Relaxed structures: ZrCo3B

In ZrCo3B, every Zr atom was replaced by Sc, Ti or Hf. Each began in the structure of ZrCo3B, and the atoms and the lattice relaxed within its symmetry.

ZrCo3B (Pm-3m), relaxed in BEEF-vdW (VASP):
{"group": "Pm-3m", "cell": {"a": 3.879}, "sites": [["B", "1b", 0.5, 0.5, 0.5], ["Co", "3c", 0, 0.5, 0.5], ["Zr", "1a", 0, 0, 0]]}

ZrCo3B (Pm-3m), relaxed in HISS (our DFT code):
{"group": "Pm-3m", "cell": {"a": 3.793}, "sites": [["B", "1b", 0.5, 0.5, 0.5], ["Co", "3c", 0, 0.5, 0.5], ["Zr", "1a", 0, 0, 0]]}

ScCo3B (Pm-3m), spin-polarized, relaxed in PBEsol (our DFT code):
{"group": "Pm-3m", "cell": {"a": 3.809}, "sites": [["B", "1b", 0.5, 0.5, 0.5], ["Co", "3c", 0, 0.5, 0.5], ["Sc", "1a", 0, 0, 0]]}

ScCo3B (Pm-3m), spin-polarized, relaxed in BEEF-vdW (VASP):
{"group": "Pm-3m", "cell": {"a": 3.865}, "sites": [["B", "1b", 0.5, 0.5, 0.5], ["Co", "3c", 0, 0.5, 0.5], ["Sc", "1a", 0, 0, 0]]}

ScCo3B (Pm-3m), spin-polarized, relaxed in rSCAN (GPAW):
{"group": "Pm-3m", "cell": {"a": 3.832}, "sites": [["B", "1b", 0.5, 0.5, 0.5], ["Co", "3c", 0, 0.5, 0.5], ["Sc", "1a", 0, 0, 0]]}

ScCo3B (Pm-3m), spin-polarized, relaxed in HSE06 (our DFT code) (doubtful):
{"group": "Pm-3m", "cell": {"a": 3.985}, "sites": [["B", "1b", 0.5, 0.5, 0.5], ["Co", "3c", 0, 0.5, 0.5], ["Sc", "1a", 0, 0, 0]]}

ScCo3B (Pm-3m), spin-polarized, relaxed in HISS (our DFT code) (doubtful):
{"group": "Pm-3m", "cell": {"a": 3.982}, "sites": [["B", "1b", 0.5, 0.5, 0.5], ["Co", "3c", 0, 0.5, 0.5], ["Sc", "1a", 0, 0, 0]]}

TiCo3B (Pm-3m), relaxed in PBEsol (our DFT code):
{"group": "Pm-3m", "cell": {"a": 3.738}, "sites": [["B", "1b", 0.5, 0.5, 0.5], ["Co", "3c", 0, 0.5, 0.5], ["Ti", "1a", 0, 0, 0]]}

TiCo3B (Pm-3m), relaxed in BEEF-vdW (VASP):
{"group": "Pm-3m", "cell": {"a": 3.79}, "sites": [["B", "1b", 0.5, 0.5, 0.5], ["Co", "3c", 0, 0.5, 0.5], ["Ti", "1a", 0, 0, 0]]}

TiCo3B (Pm-3m), relaxed in rSCAN (GPAW):
{"group": "Pm-3m", "cell": {"a": 3.752}, "sites": [["B", "1b", 0.5, 0.5, 0.5], ["Co", "3c", 0, 0.5, 0.5], ["Ti", "1a", 0, 0, 0]]}

TiCo3B (Pm-3m), relaxed in HSE06 (our DFT code):
{"group": "Pm-3m", "cell": {"a": 3.722}, "sites": [["B", "1b", 0.5, 0.5, 0.5], ["Co", "3c", 0, 0.5, 0.5], ["Ti", "1a", 0, 0, 0]]}

TiCo3B (Pm-3m), relaxed in HISS (our DFT code):
{"group": "Pm-3m", "cell": {"a": 3.696}, "sites": [["B", "1b", 0.5, 0.5, 0.5], ["Co", "3c", 0, 0.5, 0.5], ["Ti", "1a", 0, 0, 0]]}

HfCo3B (Pm-3m), relaxed in LDA (VASP):
{"group": "Pm-3m", "cell": {"a": 3.775}, "sites": [["B", "1b", 0.5, 0.5, 0.5], ["Co", "3c", 0, 0.5, 0.5], ["Hf", "1a", 0, 0, 0]]}

HfCo3B (Pm-3m), relaxed in BEEF-vdW (VASP):
{"group": "Pm-3m", "cell": {"a": 3.86}, "sites": [["B", "1b", 0.5, 0.5, 0.5], ["Co", "3c", 0, 0.5, 0.5], ["Hf", "1a", 0, 0, 0]]}

HfCo3B (Pm-3m), relaxed in rSCAN (GPAW):
{"group": "Pm-3m", "cell": {"a": 3.826}, "sites": [["B", "1b", 0.5, 0.5, 0.5], ["Co", "3c", 0, 0.5, 0.5], ["Hf", "1a", 0, 0, 0]]}

HfCo3B (Pm-3m), relaxed in HISS (our DFT code):
{"group": "Pm-3m", "cell": {"a": 3.782}, "sites": [["B", "1b", 0.5, 0.5, 0.5], ["Co", "3c", 0, 0.5, 0.5], ["Hf", "1a", 0, 0, 0]]}

TiCo3B (Pm-3m), held on the lattice of ZrCo3B, spin-polarized, relaxed in r2SCAN (our DFT code) (doubtful):
{"group": "Pm-3m", "cell": {"a": 3.839}, "sites": [["B", "1b", 0.5, 0.5, 0.5], ["Co", "3c", 0, 0.5, 0.5], ["Ti", "1a", 0, 0, 0]]}

TiCo3B (Pm-3m), held on the lattice of ZrCo3B, spin-polarized, relaxed in PBEsol (our DFT code):
{"group": "Pm-3m", "cell": {"a": 3.825}, "sites": [["B", "1b", 0.5, 0.5, 0.5], ["Co", "3c", 0, 0.5, 0.5], ["Ti", "1a", 0, 0, 0]]}

TiCo3B (Pm-3m), held on the lattice of ZrCo3B, spin-polarized, relaxed in BEEF-vdW (VASP):
{"group": "Pm-3m", "cell": {"a": 3.879}, "sites": [["B", "1b", 0.5, 0.5, 0.5], ["Co", "3c", 0, 0.5, 0.5], ["Ti", "1a", 0, 0, 0]]}

TiCo3B (Pm-3m), held on the lattice of ZrCo3B, spin-polarized, relaxed in rSCAN (GPAW):
{"group": "Pm-3m", "cell": {"a": 3.842}, "sites": [["B", "1b", 0.5, 0.5, 0.5], ["Co", "3c", 0, 0.5, 0.5], ["Ti", "1a", 0, 0, 0]]}
